Relaxed structures: MnRu15Si8

A second Mn atom was put on Ru sites at different distances from the first, in Mn-doped Ru2Si. All runs used one cell of 24 atoms, in which the atoms and the lattice relaxed.

MnRu15Si8 (Cm), spin-polarized, relaxed in PBEsol:
{"group": "Cm", "cell": {"a": 10.494, "b": 7.944, "c": 9.016, "beta": 125.07}, "sites": [["Mn", "2a", 0.0741, 0.5, 0.0618], ["Ru", "2a", 0.0097, 0, 0.4342], ["Ru", "2a", 0.0106, 0.5, 0.4374], ["Ru", "2a", 0.0722, 0, 0.0666], ["Ru", "2a", 0.2592, 0.5, 0.7861], ["Ru", "2a", 0.2652, 0, 0.7937], ["Ru", "2a", 0.4724, 0, 0.7127], ["Ru", "2a", 0.4742, 0.5, 0.715], ["Ru", "4b", 0.1753, 0.2546, 0.9371], ["Ru", "4b", 0.2393, 0.2498, 0.5635], ["Ru", "4b", 0.2765, 0.2519, 0.2862], ["Ru", "4b", 0.4898, 0.2433, 0.2101], ["Si", "2a", 0.2268, 0, 0.4015], ["Si", "2a", 0.227, 0.5, 0.4012], ["Si", "2a", 0.3195, 0, 0.0999], ["Si", "2a", 0.3305, 0.5, 0.1024], ["Si", "4b", 0.0237, 0.2483, 0.5996], ["Si", "4b", 0.4247, 0.2516, 0.8973]]}

MnRu7Si4 (Cm), close pair, spin-polarized, relaxed in PBEsol:
{"group": "Cm", "cell": {"a": 10.425, "b": 7.961, "c": 8.998, "beta": 125.11}, "sites": [["Mn", "2a", 0.2608, 0.5, 0.938], ["Mn", "2a", 0.498, 0.5, 0.271], ["Ru", "2a", 0.0103, 0.5, 0.2883], ["Ru", "2a", 0.2216, 0, 0.2158], ["Ru", "2a", 0.2233, 0.5, 0.208], ["Ru", "2a", 0.2571, 0, 0.9343], ["Ru", "2a", 0.3118, 0, 0.5559], ["Ru", "2a", 0.33, 0.5, 0.5678], ["Ru", "4b", 0.0289, 0.2575, 0.7891], ["Ru", "4b", 0.2423, 0.255, 0.7154], ["Ru", "4b", 0.4323, 0.2544, 0.4343], ["Ru", "4b", 0.4879, 0.2554, 0.0684], ["Si", "2a", 0.0718, 0.5, 0.6028], ["Si", "2a", 0.0822, 0, 0.6019], ["Si", "2a", 0.4718, 0, 0.9023], ["Si", "2a", 0.4778, 0.5, 0.9001], ["Si", "4b", 0.1799, 0.2559, 0.4016], ["Si", "4b", 0.2704, 0.2476, 0.0982]]}

MnRu7Si4 (Cm), middle pair, spin-polarized, relaxed in PBEsol:
{"group": "Cm", "cell": {"a": 10.543, "b": 7.882, "c": 9.065, "beta": 125.45}, "sites": [["Mn", "2a", 0.016, 0.5, 0.4404], ["Mn", "2a", 0.0763, 0.5, 0.0616], ["Ru", "2a", 0.0059, 0, 0.4333], ["Ru", "2a", 0.0699, 0, 0.0642], ["Ru", "2a", 0.2567, 0.5, 0.7854], ["Ru", "2a", 0.263, 0, 0.7916], ["Ru", "2a", 0.4688, 0, 0.7038], ["Ru", "2a", 0.4732, 0.5, 0.7164], ["Ru", "4b", 0.1744, 0.2566, 0.9397], ["Ru", "4b", 0.2359, 0.2547, 0.5611], ["Ru", "4b", 0.2815, 0.2432, 0.2903], ["Ru", "4b", 0.4914, 0.2387, 0.2105], ["Si", "2a", 0.2172, 0, 0.3991], ["Si", "2a", 0.2323, 0.5, 0.3982], ["Si", "2a", 0.3168, 0, 0.0989], ["Si", "2a", 0.3339, 0.5, 0.1033], ["Si", "4b", 0.0292, 0.2471, 0.6054], ["Si", "4b", 0.4227, 0.2505, 0.8949]]}

MnRu7Si4 (Cc), far pair, spin-polarized, relaxed in PBEsol:
{"group": "Cc", "cell": {"a": 7.884, "b": 10.542, "c": 8.363, "beta": 118.09}, "sites": [["Mn", "4a", 0.0314, 0.2039, 0.061], ["Ru", "4a", 0.0319, 0.2895, 0.5648], ["Ru", "4a", 0.2124, 0.0455, 0.9378], ["Ru", "4a", 0.2246, 0.4556, 0.4392], ["Ru", "4a", 0.3469, 0.3638, 0.2084], ["Ru", "4a", 0.3636, 0.1358, 0.7115], ["Ru", "4a", 0.3947, 0.117, 0.293], ["Ru", "4a", 0.3951, 0.3849, 0.785], ["Si", "4a", 0.0488, 0.4817, 0.1009], ["Si", "4a", 0.0534, 0.0314, 0.6046], ["Si", "4a", 0.1977, 0.2254, 0.3975], ["Si", "4a", 0.1996, 0.2745, 0.8964]]}
